Relaxed structures: Ta

In pure Ta, one Ta atom in 32 was replaced by V, Fe or Zr. All runs used one cell of 32 atoms, in which the atoms and the lattice relaxed.

Fe substituting for Ta in Ta (Im-3m), 1 in 32, relaxed in PBE (Quantum ESPRESSO):
{"group": "Fm-3m", "cell": {"a": 13.208}, "sites": [["Fe", "4a", 0, 0, 0], ["Ta", "4b", 0, 0, 0.5], ["Ta", "8c", 0.25, 0.25, 0.25], ["Ta", "24d", 0, 0.25, 0.25], ["Ta", "24e", 0, 0, 0.2529], ["Ta", "32f", 0.1213, 0.1213, 0.1213], ["Ta", "32f", 0.126, 0.126, 0.374]]}
